Relaxed structures: TaW2

Films of TaW2 with (001) faces were cut to different thicknesses. Each has the bulk's composition, and bare surfaces. Indices refer to the conventional cell of the ordered crystal (Fmmm). On the cubic axes of the simpler crystal in which Ta and W aren't told apart, (001) is of the type {110}. The in-plane lattice was held at the bulk's, and all atoms relaxed.

The (001) surface of TaW2 (Fmmm), 6.8 Å film, relaxed in PBEsol (VASP):
3
Lattice="2.7682 0 0 -0.9356 2.6053 0 0 0 17.5668" pbc="T T F"
W 0 0 6.553
Ta 0.916 1.303 8.783
W 0 0 11.014

The (001) surface of TaW2 (Fmmm), 13.5 Å film, relaxed in PBEsol (VASP):
6
Lattice="2.7682 0 0 -0.9356 2.6053 0 0 0 24.3208" pbc="T T F"
W 0 0 6.573
Ta 0.916 1.303 8.778
W 0 0 11.07
W 0.916 1.303 13.251
Ta 0 0 15.542
W 0.916 1.303 17.747

The (001) surface of TaW2 (Fmmm), 20.3 Å film, relaxed in PBEsol (VASP):
9
Lattice="2.7682 0 0 -0.9356 2.6053 0 0 0 31.0747" pbc="T T F"
W 0 0 6.57
Ta 0.916 1.303 8.776
W 0 0 11.064
W 0.916 1.303 13.25
Ta 0 0 15.537
W 0.916 1.303 17.824
W 0 0 20.01
Ta 0.916 1.303 22.298
W 0 0 24.505
